CuPb4Se4S4 (R3m)

The starting structure is that of CuSn4S8 (F-43m), with half of the S replaced by Se and Sn replaced by Pb in one ordered arrangement.

The geometry is from PBE (VASP, 500 eV cutoff) under symmetry constraints. Values from the machine-learned potential PET-MAD-S 1.6 follow a separate relaxation.

Computing times, on virtual CPUs of a shared server
Method | k-points | One run
PBE (VASP) | 5×5×5 | 4.1 min on 8 CPUs
PET-MAD-S 1.6 | n/a | under 1 s on 1 CPU
One run is the wall time to compute the 13-atom cell from scratch, at fixed geometry with those k-points, plus any analysis of its bands, orbitals and charges, which differs between methods.

The density of states is a broadened average over interpolated bands, and can be 20% or more from the value at the Fermi level itself. The formation energy's elemental references include the S8 molecule.

The crystal is trigonal, R3m (No. 160, hexagonal axes), with a = 8.018 Å, c = 19.361 Å. Its sites are S 3a (0, 0, 0.3731), 9b (0.3203, 0.1602, 0.0435); Cu 3a (0, 0, 0.4891); Se 9b (0.1724, 0.3448, 0.2091), 3a (0, 0, 0.8704); Pb 9b (0.3477, 0.1738, 0.2954), 3a (0, 0, 0.1234).

Property | PBE | PET-MAD-S 1.6
Formation energy (eV/atom) | −0.075 | −0.205
Volume per atom (Å³) | 27.64 | 26.57
Bulk modulus (GPa) | n/a | 41
Density of states within 0.4 eV of E_F (states/eV per atom) | 0.54 | n/a

It has no band gap in PBE.

At 0 K, PET-MAD-S 1.6 finds no imaginary vibration at the zone centre.